Trigonal Lu6SeS12 from first principles

This crystal was built from Sc6TeO12 (R-3) by replacing O by S, then replacing Sc by Lu, then replacing Te by Se.

Our DFT code relaxed the cell in r2SCAN, with our DFT code's soft PAW datasets, plane waves to 500 eV, Gaussian smearing of 0.1 eV. That geometry also served for the hybrid HSE06 (VASP). A copy was also relaxed with PBEsol (our DFT code).

Computing times, on virtual CPUs of a shared Intel Xeon server
Method | k-points | One run
r2SCAN (our DFT code) | 4×4×4 | 3.3 min on 1 CPU
r2SCAN (GPAW) | 4×4×4 | not given
PBEsol (our DFT code) | 4×4×4 | 2 min on 1 CPU
MS1 (VASP) | 4×4×4 | not given
r2SCAN+SOC (our DFT code) | 4×4×4 | 2.6 min on 6 CPUs
HSE06 (VASP) | 4×4×4 | not given
One run is the wall time to compute the 19-atom cell from scratch, at fixed geometry with those k-points, plus any analysis of its bands, orbitals and charges, which differs between methods. HSE06 (VASP) takes its exact exchange from every second k-point along each axis.

A machine-learned potential finds that this structure, once disturbed, distorts and gains at least 20 meV per atom. The formation energy's elemental references include the S8 molecule. HSE06 tends to make a metal's bands too wide and its moments too large, so a GGA is often nearer to measurement. The density of states is a broadened average over interpolated bands, and can be 20% or more from the value at the Fermi level itself.

data_Lu6SeS12
_symmetry_space_group_name_H-M 'R-3'
_symmetry_Int_Tables_number 148
_cell_length_a 11.419
_cell_length_b 11.419
_cell_length_c 11.234
_cell_angle_alpha 90
_cell_angle_beta 90
_cell_angle_gamma 120
loop_
_atom_site_label
_atom_site_fract_x
_atom_site_fract_y
_atom_site_fract_z
S1 0.1854 0.2162 0.3964
S2 0.2231 0.0877 0.1207
Lu1 0.1046 0.3957 0.0367
Se1 0 0 0

Formation energy (eV/atom): r2SCAN gives −1.707, PBEsol gives −1.532
Volume per atom (Å³): r2SCAN gives 22.26, PBEsol gives 21.46
Density of states within 0.4 eV of E_F (states/eV per atom): r2SCAN gives 0.12, HSE06 gives 0.06, PBEsol gives 0.17

It has no band gap in r2SCAN, and the states at the Fermi level are mainly S p. It has none in HSE06 either. With 6×6×6 k-points in place of 4×4×4, r2SCAN gives a density of states within 0.4 eV of E_F of 0.33 states/eV per atom.